Relaxed structures: Pt2Cu3Al4

One point defect at a time was put into Pt2Cu3Al4: Cu vacancy (next to 5 Al, 2 Cu and 3 Pt); Pt vacancy (site 2 of 2); B interstitial. The perfect cell has 36 atoms. Its lattice was held, and the atoms relaxed.

A neutral Cu vacancy (next to 5 Al, 2 Cu and 3 Pt) in Pt2Cu3Al4 (P2/m), 36-atom cell, relaxed in r2SCAN:
35
Lattice="-4.9423 0 6.6961 5.2184 0 6.9273 5.0804 8.108 0.1156" pbc="T T T"
Al 1.276 2.019 2.436
Pt 0.029 0 3.351
Pt 0.082 4.012 3.439
Cu 2.632 4.072 3.488
Pt 5.163 4.096 3.555
Al 3.99 2.031 4.491
Al -1.08 1.904 4.553
Al 4.001 6.204 4.668
Al -3.888 0 5.398
Al 1.021 0 5.569
Al 1.207 4.101 5.608
Al 6.287 4.007 5.724
Cu 3.526 0 5.811
Cu -1.438 4.041 5.75
Cu 3.642 4.067 5.866
Pt 0.165 6.109 6.788
Pt 5.245 1.999 6.904
Pt 0.213 2.072 6.858
Pt 5.294 6.036 6.974
Al -1.019 0 7.734
Cu -3.456 0 7.762
Cu 1.677 0 7.857
Cu 1.796 4.066 7.914
Cu 6.876 4.042 8.03
Al 4.09 0 8.112
Al -0.857 4.104 8.052
Al 4.223 4.004 8.167
Al 1.414 6.089 9.248
Al 1.406 2.037 9.272
Al 6.486 6.071 9.388
Cu -2.362 0 10.12
Pt 0.141 0 10.101
Cu 2.713 0 10.264
Cu 2.77 4.036 10.3
Al 4.128 6.077 11.302

A neutral Cu vacancy (next to 5 Al, 2 Cu and 3 Pt) in Pt2Cu3Al4 (P2/m), 36-atom cell, relaxed in PBEsol:
35
Lattice="-4.9181 0 6.6826 5.214 0 6.929 5.0661 8.0609 0.1232" pbc="T T T"
Al 1.316 2.004 2.443
Pt 0.033 0 3.345
Pt 0.081 3.96 3.451
Cu 2.627 4.061 3.487
Pt 5.147 4.101 3.574
Al 3.955 2.025 4.48
Al -1.128 1.858 4.588
Al 3.938 6.203 4.711
Al -3.818 0 5.371
Al 1.064 0 5.553
Al 1.248 4.087 5.597
Al 6.314 3.974 5.72
Cu 3.565 0 5.809
Cu -1.393 4.018 5.75
Cu 3.673 4.043 5.873
Pt 0.176 6.077 6.772
Pt 5.242 1.983 6.895
Pt 0.223 2.068 6.85
Pt 5.289 5.993 6.973
Cu -3.455 0 7.742
Al -1.022 0 7.712
Cu 1.666 0 7.849
Cu 1.788 4.05 7.906
Cu 6.854 4.011 8.029
Al 4.077 0 8.114
Al -0.857 4.096 8.058
Al 4.209 3.965 8.182
Al 1.464 6.057 9.249
Al 1.41 2.037 9.262
Al 6.476 6.024 9.386
Cu -2.34 0 10.106
Pt 0.152 0 10.084
Cu 2.718 0 10.238
Cu 2.775 4 10.293
Al 4.103 6.036 11.286

A neutral Pt vacancy (site 2 of 2) in Pt2Cu3Al4 (P2/m), 36-atom cell, relaxed in r2SCAN:
{"group": "C2/m", "cell": {"a": 10.163, "b": 16.216, "c": 8.323, "beta": 125.13}, "sites": [["Al", "4i", 0.2383, 0.5, 0.6811], ["Al", "4i", 0.2384, 0.5, 0.2876], ["Al", "8j", 0.0378, 0.1247, 0.8501], ["Al", "8j", 0.0501, 0.3793, 0.8574], ["Al", "8j", 0.2382, 0.2584, 0.6817], ["Cu", "4e", 0.25, 0.25, 0], ["Cu", "4i", 0.016, 0.5, 0.3468], ["Cu", "4i", 0.0172, 0, 0.358], ["Cu", "4i", 0.2439, 0.5, 0.9987], ["Cu", "8j", 0.0159, 0.2501, 0.3466], ["Pt", "2a", 0, 0, 0], ["Pt", "4g", 0, 0.2561, 0], ["Pt", "8j", 0.2495, 0.124, 0.5125]]}

A neutral Pt vacancy (site 2 of 2) in Pt2Cu3Al4 (P2/m), 36-atom cell, relaxed in PBEsol:
{"group": "C2/m", "cell": {"a": 10.135, "b": 16.122, "c": 8.297, "beta": 124.96}, "sites": [["Al", "4i", 0.2375, 0, 0.7843], ["Al", "4i", 0.2381, 0, 0.1819], ["Al", "8j", 0.0427, 0.3756, 0.3506], ["Al", "8j", 0.051, 0.1204, 0.3589], ["Al", "8j", 0.2361, 0.2408, 0.1834], ["Cu", "4f", 0.25, 0.25, 0.5], ["Cu", "4i", 0.0173, 0, 0.8485], ["Cu", "4i", 0.0194, 0.5, 0.8605], ["Cu", "4i", 0.2439, 0, 0.497], ["Cu", "8j", 0.019, 0.2495, 0.8466], ["Pt", "2d", 0, 0.5, 0.5], ["Pt", "4h", 0, 0.2449, 0.5], ["Pt", "8j", 0.2488, 0.3758, 0.0127]]}

A neutral B interstitial in Pt2Cu3Al4 (P2/m), 36-atom cell, relaxed in r2SCAN:
{"group": "C2/m", "cell": {"a": 10.163, "b": 16.216, "c": 8.323, "beta": 125.13}, "sites": [["Al", "4i", 0.0366, 0, 0.3508], ["Al", "4i", 0.0773, 0.5, 0.3734], ["Al", "8j", 0.04, 0.2527, 0.3484], ["Al", "8j", 0.238, 0.118, 0.1793], ["Al", "8j", 0.2387, 0.3687, 0.1882], ["B", "2b", 0, 0.5, 0], ["Cu", "8j", 0.0143, 0.3779, 0.8481], ["Cu", "8j", 0.0176, 0.1252, 0.8488], ["Cu", "8j", 0.2456, 0.1285, 0.4919], ["Pt", "4e", 0.25, 0.25, 0], ["Pt", "4h", 0, 0.1281, 0.5], ["Pt", "4h", 0, 0.3795, 0.5], ["Pt", "4i", 0.2305, 0.5, 0.0139]]}

A neutral B interstitial in Pt2Cu3Al4 (P2/m), 36-atom cell, relaxed in PBEsol:
{"group": "C2/m", "cell": {"a": 10.135, "b": 16.122, "c": 8.297, "beta": 124.96}, "sites": [["Al", "4i", 0.0415, 0.5, 0.3527], ["Al", "4i", 0.0838, 0, 0.3768], ["Al", "8j", 0.0412, 0.2468, 0.3469], ["Al", "8j", 0.2365, 0.3832, 0.1803], ["Al", "8j", 0.2366, 0.1329, 0.1906], ["B", "2a", 0, 0, 0], ["Cu", "8j", 0.0176, 0.1204, 0.8496], ["Cu", "8j", 0.0201, 0.3748, 0.8489], ["Cu", "8j", 0.2452, 0.3705, 0.4909], ["Pt", "4e", 0.25, 0.25, 0], ["Pt", "4h", 0, 0.12, 0.5], ["Pt", "4h", 0, 0.372, 0.5], ["Pt", "4i", 0.2346, 0, 0.0192]]}
